Computed properties of B8As4BiSb3 (I-4m2)

This crystal was built from B2AsSb (P-4m2; itself made from BAs by substitution) by replacing 25% of the Sb by Bi in an ordered pattern.

PBE: plane-wave DFT (GPAW), gave the structure
PET-OMat-S: machine-learned potential, relaxed for itself

Computing times, on virtual CPUs of a shared server
Method | k-points | One run
PBE (GPAW) | 5×5×5 | 3.9 min on 2 CPUs
PET-OMat-S | n/a | under 1 s on 1 CPU
One run is the wall time to compute the 16-atom cell from scratch, at fixed geometry with those k-points, plus any analysis of its bands, orbitals and charges, which differs between methods.

Spin-orbit coupling is left out of the properties listed below, though the crystal holds Bi. In PBE, the conduction edge lies off the points of symmetry and was only roughly located, which at times puts the electron mass 10% or more off.

data_B8As4BiSb3
_symmetry_space_group_name_H-M 'I-4m2'
_symmetry_Int_Tables_number 119
_cell_length_a 7.159
_cell_length_b 7.159
_cell_length_c 10.184
_cell_angle_alpha 90
_cell_angle_beta 90
_cell_angle_gamma 90
loop_
_atom_site_label
_atom_site_fract_x
_atom_site_fract_y
_atom_site_fract_z
B1 0 0.2448 0.1124
B2 0.2502 0 0.3843
As1 0.2495 0.2495 0
Bi1 0 0.5 0.25
Sb1 0 0 0.2495
Sb2 0.5 0 0.25

Bi has 4 B at 2.30 Å.

Property | PBE | PET-OMat-S
Band gap (eV) | 0.77 | n/a
Formation energy (eV/atom) | 0.295 | 0.321
Volume per atom (Å³) | 16.31 | 16.44
Bulk modulus (GPa) | n/a | 105
Harmonic-mean electron mass (m_e) | 0.314 | n/a
Harmonic-mean hole mass (m_e) | 0.21 | n/a

In PBE the gap is indirect.

At 0 K, PET-OMat-S finds no imaginary vibration at the zone centre. In PBE it is unstable against its elements.